Relaxed structures: LaY2ScIn4

Films of LaY2ScIn4 were cut with (10-10) or (11-20) faces. Each has the bulk's composition, and bare surfaces. Indices refer to the conventional cell of the ordered crystal (R-3m). On the cubic axes of the simpler crystal in which Sc and La aren't told apart, (10-10) is of the type {211} and (11-20) is of the type {110}. The in-plane lattice was held at the bulk's, and all atoms relaxed.

LaY2ScIn4 (R-3m), relaxed in PBEsol:
{"group": "R-3m", "cell": {"a": 5.246, "c": 25.863}, "sites": [["In", "6c", 0, 0, 0.1288], ["In", "6c", 0, 0, 0.3796], ["La", "3a", 0, 0, 0], ["Sc", "3b", 0, 0, 0.5], ["Y", "6c", 0, 0, 0.2491]]}

The (10-10) surface of LaY2ScIn4 (R-3m), 7.6 Å film, relaxed in r2SCAN:
40
Lattice="5.3133 0 0 0 26.2392 0 0 0 19.0571" pbc="T T F"
La 2.657 17.598 6.258
Y 2.657 24.036 6.411
In 2.657 1.155 6.498
In 2.657 7.405 6.45
Y 2.657 11.033 6.707
In 2.657 14.216 6.679
In 2.657 20.905 6.656
Sc 2.657 4.272 6.886
In 0 25.186 7.571
In 0 5.41 7.793
In 0 18.781 7.782
La 0 8.791 7.858
In 0 12.209 7.902
Y 0 15.445 7.99
Sc 0 22.015 7.953
Y 0 2.226 8.114
In 2.657 22.861 9.309
In 2.657 16.364 9.392
La 2.657 0 9.529
Y 2.657 6.567 9.507
Sc 2.657 13.12 9.529
Y 2.657 19.672 9.55
In 2.657 3.378 9.748
In 2.657 9.875 9.665
Y 0 24.013 10.943
Sc 0 4.224 11.104
Y 0 10.794 11.067
In 0 14.03 11.155
La 0 17.448 11.199
In 0 7.458 11.275
In 0 20.829 11.264
In 0 1.053 11.486
Sc 2.657 21.968 12.171
In 2.657 5.334 12.401
In 2.657 12.023 12.378
Y 2.657 15.206 12.35
Y 2.657 2.203 12.647
In 2.657 18.835 12.607
In 2.657 25.084 12.559
La 2.657 8.641 12.799

The (10-10) surface of LaY2ScIn4 (R-3m), 7.6 Å film, relaxed in PBEsol:
40
Lattice="5.2455 0 0 0 25.8632 0 0 0 19.0571" pbc="T T F"
La 2.623 17.309 6.278
In 2.623 1.145 6.545
In 2.623 7.338 6.517
Y 2.623 23.687 6.451
In 2.623 13.975 6.705
In 2.623 20.574 6.663
Y 2.623 10.821 6.756
Sc 2.623 4.23 6.936
In 0 24.868 7.568
In 0 18.562 7.754
In 0 5.357 7.852
La 0 8.683 7.943
Y 0 15.255 7.939
Sc 0 21.725 7.947
In 0 12.053 7.977
Y 0 2.202 8.168
In 2.623 22.531 9.303
In 2.623 16.116 9.357
La 2.623 0 9.529
Y 2.623 6.493 9.526
Sc 2.623 12.932 9.529
Y 2.623 19.371 9.531
In 2.623 9.747 9.7
In 2.623 3.333 9.754
Y 0 23.661 10.889
Sc 0 4.138 11.111
Y 0 10.608 11.118
In 0 13.81 11.08
La 0 17.181 11.114
In 0 20.506 11.205
In 0 7.301 11.304
In 0 0.995 11.489
Sc 2.623 21.633 12.122
Y 2.623 15.042 12.301
In 2.623 5.289 12.394
In 2.623 11.888 12.352
In 2.623 18.526 12.54
In 2.623 24.718 12.512
Y 2.623 2.176 12.607
La 2.623 8.554 12.779

The (11-20) surface of LaY2ScIn4 (R-3m), 13.1 Å film, relaxed in r2SCAN:
40
Lattice="9.2687 0.0046 0 -3.0502 8.6827 0 0 0 23.4912" pbc="T T F"
La -1.525 4.341 6.062
In 7.572 1.038 6.241
In -1.353 7.649 6.241
Y 1.61 2.179 6.394
Y 4.609 6.508 6.394
In 4.641 3.21 6.598
In 1.577 5.477 6.598
Sc 4.634 0.002 6.715
In 0.078 3.389 8.923
In 6.14 5.298 8.923
La 0 0 9.04
In 3.155 1.213 9.174
Y 6.252 2.1 9.165
Sc 3.109 4.344 9.217
Y -0.033 6.587 9.165
In 3.064 7.475 9.174
Sc 4.634 0.002 11.746
In 7.645 0.92 11.746
Y 1.432 2.313 11.746
In 4.536 3.111 11.746
La -1.525 4.341 11.746
In 1.683 5.577 11.746
Y 4.787 6.374 11.746
In -1.426 7.768 11.746
In 3.155 1.213 14.317
Y 6.252 2.1 14.327
Sc 3.109 4.344 14.274
Y -0.033 6.587 14.327
In 3.064 7.475 14.317
La 0 0 14.452
In 0.078 3.389 14.568
In 6.14 5.298 14.568
Sc 4.634 0.002 16.777
In 4.641 3.21 16.894
In 1.577 5.477 16.894
Y 1.61 2.179 17.098
Y 4.609 6.508 17.098
In 7.572 1.038 17.251
In -1.353 7.649 17.251
La -1.525 4.341 17.429

The (11-20) surface of LaY2ScIn4 (R-3m), 13.1 Å film, relaxed in PBEsol:
40
Lattice="9.1376 0 0 -3.0113 8.572 0 0 0 23.4912" pbc="T T F"
La -1.506 4.286 6.135
In 7.448 1.035 6.333
In -1.322 7.537 6.333
Y 1.567 2.147 6.457
Y 4.56 6.425 6.457
In 4.573 3.158 6.672
In 1.553 5.414 6.672
Sc 4.569 0 6.795
In 0.067 3.344 8.955
In 6.059 5.228 8.955
La 0 0 9.06
In 3.1 1.199 9.212
Y 6.165 2.069 9.211
Sc 3.063 4.286 9.245
Y -0.039 6.503 9.211
In 3.026 7.373 9.212
Sc 4.569 0 11.746
In 7.546 0.895 11.746
Y 1.39 2.286 11.746
In 4.465 3.074 11.746
La -1.506 4.286 11.746
In 1.661 5.498 11.746
Y 4.736 6.286 11.746
In -1.42 7.677 11.746
Sc 3.063 4.286 14.246
In 3.1 1.199 14.28
Y 6.165 2.069 14.281
Y -0.039 6.503 14.281
In 3.026 7.373 14.28
La 0 0 14.431
In 0.067 3.344 14.536
In 6.059 5.228 14.536
Sc 4.569 0 16.697
In 4.573 3.158 16.819
In 1.553 5.414 16.819
Y 1.567 2.147 17.034
Y 4.56 6.425 17.034
In 7.448 1.035 17.158
In -1.322 7.537 17.158
La -1.506 4.286 17.356
